Computed properties of Ca2AgGa5 (Cmcm)

The starting structure is a calculated one from the Alexandria database (agm005992018).

We optimised the atoms and lattice with plane-wave PBEsol, keeping the symmetry. We then ran the hybrid HSE06 on the result. For comparison we relaxed it with the machine-learned potential PET-MAD-S 1.6 and r2SCAN.

Computing times, on virtual CPUs of a shared AMD EPYC server
Method | k-points | One run
PBEsol | 8×4×4 | 2.2 min on 1 CPU
r2SCAN | 8×4×4 | 71 s on 2 CPUs
HSE06 | 8×4×4 | 78 s on 12 CPUs
HISS | 8×4×4 | 86 s on 12 CPUs
PET-MAD-S 1.6 | n/a | under 1 s on 1 CPU
One run is the wall time to compute the 16-atom cell from scratch, at fixed geometry with those k-points, plus any analysis of its bands, orbitals and charges, which differs between methods.

HSE06 tends to make a metal's bands too wide and its moments too large, so a GGA is often nearer to measurement. The density of states is a broadened average over interpolated bands, and can be 20% or more from the value at the Fermi level itself.

Property | PBEsol | HSE06 | PET-MAD-S 1.6 | r2SCAN
Formation energy (eV/atom) | −0.425 | n/a | −0.442 | −0.433
Volume per atom (Å³) | 20.11 | n/a | 20.59 | 20.54
Bulk modulus (GPa) | 59 | n/a | 54 | 59
Density of states within 0.4 eV of E_F (states/eV per atom) | 0.32 | 0.26 | n/a | 0.29
Shear modulus (GPa) | 34 | n/a | 32 | 34
Debye temperature from elasticity (K) | 302 | n/a | 293 | 304
Highest phonon at Γ (cm⁻¹) | 246 | n/a | 227 | 231

It has no band gap in PBEsol. It has none in HSE06 or HISS either.

At 0 K, PBEsol finds no imaginary vibration at the zone centre.

The crystal is orthorhombic, Cmcm (No. 63), with a = 4.234 Å, b = 16.660 Å, c = 9.121 Å. Its sites are Ca 4a (0, 0, 0), 4c (0, 0.1975, 3/4); Ga 4c (0, 0.5996, 1/4), 8f (0, 0.1937, 0.106), 8f (0, 0.3537, 0.026); Ag 4c (0, 0.4481, 1/4).